Co4PtNi (Pmm2)

The starting structure is that of Co (Fm-3m), with 1/6 of the Co replaced by Ni and 1/6 of the Co replaced by Pt in one ordered arrangement.

How was it computed?
Structure relaxed by PBEsol in a DFT program. Relaxed separately: the hybrid HSE06, the machine-learned potential SevenNet-0 and r2SCAN.

Computing times, on virtual CPUs of a shared AMD EPYC server
Method | k-points | One run
PBEsol | 14×11×5 | 2.1 min on 1 CPU
r2SCAN | 14×11×5 | 2.3 min on 1 CPU
HSE06 | 11×9×4 | 97 s on 8 CPUs
HSE12 | 11×9×4 | 2 min on 8 CPUs
SevenNet-0 | n/a | under 1 s on 1 CPU
PBEsol+DMFT (w2dynamics) | 16×12×6 | not given
One run is the wall time to compute the 6-atom cell from scratch, at fixed geometry with those k-points, plus any analysis of its bands, orbitals and charges, which differs between methods. DMFT's k-points and times are for primitive cells, which can have fewer atoms, and one run covers its bands and all the iterations of its loop.

HSE06 tends to make a metal's bands too wide and its moments too large, so a GGA is often nearer to measurement. The density of states is a broadened average over interpolated bands, and can be 20% or more from the value at the Fermi level itself. Bulk Co4PtNi was computed with parallel spins. At its relaxed geometry under PBEsol, the lower of two antiparallel starts ends within 15 meV per magnetic atom, so the true order is left open.

Where are the atoms?
The crystal is orthorhombic (Pmm2). Its primitive cell in extended XYZ format, in Å:
6
Lattice="2.5552 0 0 0 3.484 0 0 0 7.6251" pbc="T T T"
Co 0 0 7.54
Co 1.278 1.742 3.959
Co 0 0 5.152
Co 1.278 1.742 6.348
Ni 1.278 1.742 1.138
Pt 0 0 2.55

What is known of its stability?
At 0 K, SevenNet-0 finds no imaginary vibration in a supercell of 48 atoms.

What does the calculation predict?
Property | PBEsol | HSE06 | SevenNet-0 | r2SCAN
Formation energy (eV/atom) | −0.012 | −0.220 | −0.019 | −0.044
Spin moment per atom (μB) | 1.28 | 1.57 | n/a | 1.44
Volume per atom (Å³) | 11.31 | 12.51 | 11.71 | 11.61
Bulk modulus (GPa) | n/a | n/a | 246 | n/a
Density of states at E_F (states/eV per atom) | 1.06 | 0.26 | n/a | 0.87

It has no band gap in PBEsol, and the states at the Fermi level are mainly Co d. It has none in HSE06 either. Dynamical mean-field theory (PBEsol+DMFT in w2dynamics; U = 7.3 eV and J = 0.88 eV on Co d; U = 8.5 eV and J = 0.93 eV on Ni d) describes the paramagnet at 600 K. Such results depend on U and J. The paramagnet is a Fermi liquid. It has a mass enhancement of 2.3 and unscreened d moments of up to 0.9 μB.